Relaxed structures: V2CrSi6

Biaxial strain was applied to V2CrSi6 in the (100) plane. Positive strain is tensile. Indices refer to the conventional cell of the ordered crystal (C222). On the hexagonal axes of the simpler crystal in which V and Cr aren't told apart, (100) is of the type {11-20}. The atoms and the rest of the lattice relaxed, so that the only stress is the imposed one.

V2CrSi6 (C222), relaxed in PBEsol (VASP):
{"group": "C222", "cell": {"a": 4.472, "b": 7.782, "c": 6.297}, "sites": [["Cr", "2a", 0, 0, 0], ["Si", "4g", 0, 0.3352, 0], ["Si", "8l", 0.2463, 0.419, 0.3316], ["V", "4k", 0.25, 0.25, 0.6663]]}

V2CrSi6 (C222), +1% biaxial strain in the (100) plane, relaxed in r2SCAN (VASP):
{"group": "C222", "cell": {"a": 4.459, "b": 7.869, "c": 6.364}, "sites": [["Cr", "2a", 0, 0, 0], ["Si", "4g", 0, 0.3365, 0], ["Si", "8l", 0.246, 0.4192, 0.3316], ["V", "4k", 0.25, 0.25, 0.666]]}

V2CrSi6 (C222), +1% biaxial strain in the (100) plane, relaxed in PBEsol (VASP):
{"group": "C222", "cell": {"a": 4.456, "b": 7.86, "c": 6.36}, "sites": [["Cr", "2a", 0, 0, 0], ["Si", "4g", 0, 0.3361, 0], ["Si", "8l", 0.2464, 0.4187, 0.3318], ["V", "4k", 0.25, 0.25, 0.6662]]}

V2CrSi6 (C222), +2% biaxial strain in the (100) plane, relaxed in r2SCAN (VASP):
{"group": "C222", "cell": {"a": 4.443, "b": 7.947, "c": 6.427}, "sites": [["Cr", "2a", 0, 0, 0], ["Si", "4g", 0, 0.3374, 0], ["Si", "8l", 0.2461, 0.419, 0.3318], ["V", "4k", 0.25, 0.25, 0.6659]]}

V2CrSi6 (C222), +2% biaxial strain in the (100) plane, relaxed in PBEsol (VASP):
{"group": "C222", "cell": {"a": 4.44, "b": 7.938, "c": 6.423}, "sites": [["Cr", "2a", 0, 0, 0], ["Si", "4g", 0, 0.337, 0], ["Si", "8l", 0.2464, 0.4185, 0.3319], ["V", "4k", 0.25, 0.25, 0.6661]]}

V2CrSi6 (C222), +3% biaxial strain in the (100) plane, relaxed in r2SCAN (VASP):
{"group": "C222", "cell": {"a": 4.428, "b": 8.025, "c": 6.49}, "sites": [["Cr", "2a", 0, 0, 0], ["Si", "4g", 0, 0.3383, 0], ["Si", "8l", 0.2461, 0.4188, 0.3319], ["V", "4k", 0.25, 0.25, 0.6659]]}

V2CrSi6 (C222), +3% biaxial strain in the (100) plane, relaxed in PBEsol (VASP):
{"group": "C222", "cell": {"a": 4.424, "b": 8.015, "c": 6.486}, "sites": [["Cr", "2a", 0, 0, 0], ["Si", "4g", 0, 0.3378, 0], ["Si", "8l", 0.2465, 0.4182, 0.3321], ["V", "4k", 0.25, 0.25, 0.6661]]}

V2CrSi6 (C222), +3% biaxial strain in the (100) plane, other dimensions held, relaxed in r2SCAN (VASP):
{"group": "C222", "cell": {"a": 4.475, "b": 8.025, "c": 6.49}, "sites": [["Cr", "2a", 0, 0, 0], ["Si", "4g", 0, 0.3377, 0], ["Si", "8l", 0.246, 0.419, 0.3317], ["V", "4k", 0.25, 0.25, 0.666]]}

V2CrSi6 (C222), +3% biaxial strain in the (100) plane, other dimensions held, relaxed in PBEsol (VASP):
{"group": "C222", "cell": {"a": 4.472, "b": 8.015, "c": 6.486}, "sites": [["Cr", "2a", 0, 0, 0], ["Si", "4g", 0, 0.3373, 0], ["Si", "8l", 0.2463, 0.4184, 0.3319], ["V", "4k", 0.25, 0.25, 0.6662]]}
